Orthorhombic ZrMoIr2Si2 from first principles

The starting structure is that of TaIrSi (Pnma), with Ta replaced by equal parts of Zr and Mo in one ordered arrangement.

We optimised the atoms and lattice with plane-wave r2SCAN in VASP, keeping the symmetry. We then ran LDA (VASP) on the result. For comparison we relaxed it with PBEsol (Quantum ESPRESSO) and the machine-learned potential MACE-MPA-0.

Computing times, on virtual CPUs of a shared Intel Xeon server
Method | k-points | One run
r2SCAN (VASP) | 8×5×4 | not given
r2SCAN (GPAW) | 8×5×4 | 3.5 min on 8 CPUs
PBEsol (Quantum ESPRESSO) | 8×5×4 | not given
LDA (VASP) | 8×5×4 | not given
MACE-MPA-0 | n/a | under 1 s on 1 CPU
One run is the wall time to compute the 12-atom cell from scratch, at fixed geometry with those k-points, plus any analysis of its bands, orbitals and charges, which differs between methods.

The density of states is a broadened average over interpolated bands, and can be 20% or more from the value at the Fermi level itself.

The crystal is orthorhombic, Pmn21 (No. 31), with a = 3.800 Å, b = 6.479 Å, c = 7.327 Å. Its sites are Si 2a (0, 0.487, 0.625), 2a (0, 0.968, 0.876); Zr 2a (0, 0.731, 0.326); Mo 2a (0, 0.223, 0.172); Ir 2a (0, 0.107, 0.565), 2a (0, 0.599, 0.937).

Formation energy (eV/atom): r2SCAN gives −0.890, PBEsol gives −0.873, MACE-MPA-0 gives −0.841
Volume per atom (Å³): r2SCAN gives 15.03, PBEsol gives 14.78, MACE-MPA-0 gives 15.10
Bulk modulus (GPa): MACE-MPA-0 gives 228
Density of states within 0.4 eV of E_F (states/eV per atom): r2SCAN gives 0.50, PBEsol gives 0.56, LDA gives 0.58

It has no band gap in r2SCAN, and the states at the Fermi level are mainly Mo d and Ir d.

At 0 K, MACE-MPA-0 finds no imaginary vibration in a supercell of 48 atoms.